Crystal record: BaAg2SnSi (I4mm)

BaAg2SnSi was modelled from SrAg2GeSi (I4mm) by replacing Sr by Ba, then replacing Ge by Sn.

r2SCAN: meta-GGA DFT (VASP), gave the structure
PBEsol: plane-wave DFT (ABINIT), relaxed for itself
PET-OMat-S: machine-learned potential, relaxed for itself
LDA: plane-wave DFT (VASP), relaxed for itself

Computing times, on virtual CPUs of a shared AMD EPYC server
Method | k-points | One run
r2SCAN (VASP) | 8×8×8 | not given
PBEsol (ABINIT) | 8×8×8 | 3 min on 6 CPUs
LDA (VASP) | 8×8×8 | not given
r2SCAN-L (VASP) | 8×8×8 | not given
HSE06 (VASP) | 8×8×8 | not given
PET-OMat-S | n/a | under 1 s on 1 CPU
One run is the wall time to compute the 5-atom cell from scratch, at fixed geometry with those k-points, plus any analysis of its bands, orbitals and charges, which differs between methods. HSE06 (VASP) takes its exact exchange from every second k-point along each axis.

The density of states is a broadened average over interpolated bands, and can be 20% or more from the value at the Fermi level itself.

Tetragonal, I4mm (No. 107), with a = 4.700 Å, c = 10.977 Å
Si 2a (0, 0, 0.3710)
Sn 2a (0, 0, 0.6138)
Ba 2a (0, 0, 0.9961)
Ag 4b (0, 1/2, 0.2595)

At 0 K, PET-OMat-S finds no imaginary vibration in a supercell of 40 atoms.

Method | Formation energy (eV/atom) | Volume per atom (Å³) | Bulk modulus (GPa) | Density of states at E_F (states/eV per atom)
r2SCAN | −0.331 | 24.25 | n/a | 0.36
PBEsol | −0.355 | 23.39 | n/a | 0.37
PET-OMat-S | −0.311 | 24.83 | 52 | n/a
LDA | n/a | 22.61 | n/a | 0.37

It has no band gap in r2SCAN. It has none in HSE06 either.